Rb3LaCl6 (R-3)

The starting structure is a calculated one from the Open Quantum Materials Database.

How was it computed?
Our DFT code relaxed the cell in HSE06, with our DFT code's soft PAW datasets, plane waves to 420 eV, Gaussian smearing of 0.02 eV. A copy was also relaxed with r2SCAN (our DFT code) and the machine-learned potential SevenNet-0.

Computing times, on virtual CPUs of a shared AMD EPYC server
Method | k-points | One run
HSE06 (our DFT code) | 4×4×4 | 38 s on 4 CPUs
r2SCAN (our DFT code) | 4×4×4 | 55 s on 1 CPU
r2SCAN+D3(BJ)-ATM (our DFT code) | 4×4×4 | 27 s on 1 CPU
HISS (our DFT code) | 2×2×2 | 50 s on 1 CPU
HSE06+BSE (VASP) | 3×3×3 | not given
SevenNet-0 | n/a | under 1 s on 1 CPU
One run is the wall time to compute the 10-atom cell from scratch, at fixed geometry with those k-points, plus any analysis of its bands, orbitals and charges, which differs between methods. Semilocal runs correct the energies, forces and stresses of HISS (our DFT code) for a coarse k-mesh, and a single run's time leaves them out. The time of a method with +BSE in its name includes its semilocal bands and screening, but not the run whose gap it borrows.

Where are the atoms?
The crystal is trigonal (R-3). Its primitive cell in extended XYZ format, in Å:
10
Lattice="4.1197 2.3785 6.6411 -4.1197 2.3785 6.6411 0 -4.757 6.6411" pbc="T T T"
Cl -0.899 2.041 11.646
Cl 0.899 -2.041 8.277
Cl -1.318 -1.799 11.646
Cl 1.318 1.799 8.277
Cl 2.217 -0.242 11.646
Cl -2.217 0.242 8.277
Rb 0 0 0
Rb 0 0 5.613
Rb 0 0 14.311
La 0 0 9.962

Rb has 6 Cl at 3.29 to 3.47 Å; La has 6 Cl at 2.79 Å.

What does the calculation predict?
Band gap (eV): HSE06 gives 6.49, r2SCAN gives 5.40
Formation energy (eV/atom): HSE06 gives −2.321, r2SCAN gives −2.457, SevenNet-0 gives −2.241
Volume per atom (Å³): HSE06 gives 39.04, r2SCAN gives 38.24, SevenNet-0 gives 38.26
Bulk modulus (GPa): SevenNet-0 gives 16

LDA in the program GPAW disagrees on the volume per atom, giving 34.52 Å³.

What is known of its stability?
At 0 K, HSE06 finds no imaginary vibration at the zone centre.